Relaxed structures: AgAlSiO4

In AgAlSiO4, every O atom was replaced by S or Se. Each began in the structure of AgAlSiO4, and the atoms and the lattice relaxed within its symmetry.

AgAlSiO4 (I-4), relaxed in optB86b-vdW (VASP):
{"group": "I-4", "cell": {"a": 4.984, "c": 7.661}, "sites": [["Ag", "2a", 0, 0, 0], ["Al", "2b", 0, 0, 0.5], ["O", "8g", 0.1305, 0.2625, 0.6288], ["Si", "2d", 0, 0.5, 0.75]]}

AgAlSiO4 (I-4), relaxed in SCAN (VASP):
{"group": "I-4", "cell": {"a": 4.971, "c": 7.611}, "sites": [["Ag", "2a", 0, 0, 0], ["Al", "2b", 0, 0, 0.5], ["O", "8g", 0.1258, 0.2633, 0.6282], ["Si", "2d", 0, 0.5, 0.75]]}

AgAlSiS4 (I-4), relaxed in optB86b-vdW (VASP):
{"group": "I-4", "cell": {"a": 5.642, "c": 9.525}, "sites": [["Ag", "2a", 0, 0, 0], ["Al", "2b", 0, 0, 0.5], ["S", "8g", 0.2148, 0.2471, 0.6392], ["Si", "2d", 0, 0.5, 0.75]]}

AgAlSiS4 (I-4), relaxed in SCAN (VASP):
{"group": "I-4", "cell": {"a": 5.687, "c": 9.447}, "sites": [["Ag", "2a", 0, 0, 0], ["Al", "2b", 0, 0, 0.5], ["S", "8g", 0.2074, 0.2522, 0.6363], ["Si", "2d", 0, 0.5, 0.75]]}

AgAlSiS4 (I-4), relaxed in LDA (SIESTA):
{"group": "I-4", "cell": {"a": 5.475, "c": 9.55}, "sites": [["Ag", "2a", 0, 0, 0], ["Al", "2b", 0, 0, 0.5], ["S", "8g", 0.2254, 0.2426, 0.6414], ["Si", "2d", 0, 0.5, 0.75]]}

AgAlSiSe4 (I-4), relaxed in r2SCAN (VASP):
{"group": "I-4", "cell": {"a": 5.976, "c": 9.997}, "sites": [["Ag", "2a", 0, 0, 0], ["Al", "2b", 0, 0, 0.5], ["Se", "8g", 0.2178, 0.2472, 0.638], ["Si", "2d", 0, 0.5, 0.75]]}

AgAlSiSe4 (I-4), relaxed in PBEsol (Quantum ESPRESSO):
{"group": "I-4", "cell": {"a": 5.846, "c": 10.075}, "sites": [["Ag", "2a", 0, 0, 0], ["Al", "2b", 0, 0, 0.5], ["Se", "8g", 0.2288, 0.2433, 0.6403], ["Si", "2d", 0, 0.5, 0.75]]}

AgAlSiSe4 (I-4), relaxed in optB86b-vdW (VASP):
{"group": "I-4", "cell": {"a": 5.893, "c": 10.116}, "sites": [["Ag", "2a", 0, 0, 0], ["Al", "2b", 0, 0, 0.5], ["Se", "8g", 0.2281, 0.241, 0.6411], ["Si", "2d", 0, 0.5, 0.75]]}

AgAlSiSe4 (I-4), relaxed in SCAN (VASP):
{"group": "I-4", "cell": {"a": 5.939, "c": 10.02}, "sites": [["Ag", "2a", 0, 0, 0], ["Al", "2b", 0, 0, 0.5], ["Se", "8g", 0.2198, 0.2466, 0.6382], ["Si", "2d", 0, 0.5, 0.75]]}

AgAlSiSe4 (I-4), relaxed in LDA (SIESTA):
{"group": "I-4", "cell": {"a": 5.747, "c": 10.079}, "sites": [["Ag", "2a", 0, 0, 0], ["Al", "2b", 0, 0, 0.5], ["Se", "8g", 0.2354, 0.2372, 0.6425], ["Si", "2d", 0, 0.5, 0.75]]}
